Orthorhombic RuNi3Ge2Si2 from first principles

This crystal was built from CoNi3Ge2Si2 (Amm2; itself made from NiSi by substitution) by replacing Co by Ru.

Method
We optimised the atoms and lattice with plane-wave r2SCAN in VASP, keeping the symmetry. For comparison we relaxed it with PBEsol (VASP).

Computing times, on virtual CPUs of a shared AMD EPYC server
Method | k-points | One run
r2SCAN (VASP) | 13×8×8 | not given
r2SCAN (GPAW) | 13×8×8 | 5.6 min on 8 CPUs
PBEsol (VASP) | 13×8×8 | not given
rMS-RPBEl (VASP) | 13×8×8 | not given
MS2 (VASP) | 13×8×8 | not given
One run is the wall time to compute the 8-atom cell from scratch, at fixed geometry with those k-points, plus any analysis of its bands, orbitals and charges, which differs between methods.

The properties listed below are for a state with no moment on Ni. The density of states is a broadened average over interpolated bands, and can be 20% or more from the value at the Fermi level itself.

Structure
The crystal is orthorhombic, Amm2 (No. 38), with a = 3.090 Å, b = 6.706 Å, c = 9.714 Å. Its sites are Si 2b (1/2, 0, 0.832), 2b (1/2, 0, 0.333); Ru 2b (1/2, 0, 0.076); Ni 4d (0, 0.234, 0.417), 2b (1/2, 0, 0.580); Ge 4d (0, 0.255, 0.173).

Properties
Property | r2SCAN | PBEsol
Formation energy (eV/atom) | −0.269 | −0.382
Volume per atom (Å³) | 12.58 | 12.47
Density of states at E_F (states/eV per atom) | 0.19 | 0.20

It has no band gap in r2SCAN, and the states at the Fermi level are mainly Ni d and Ru d. The machine-learned potential SevenNet-0 has no result, as it relaxes the crystal to another structure.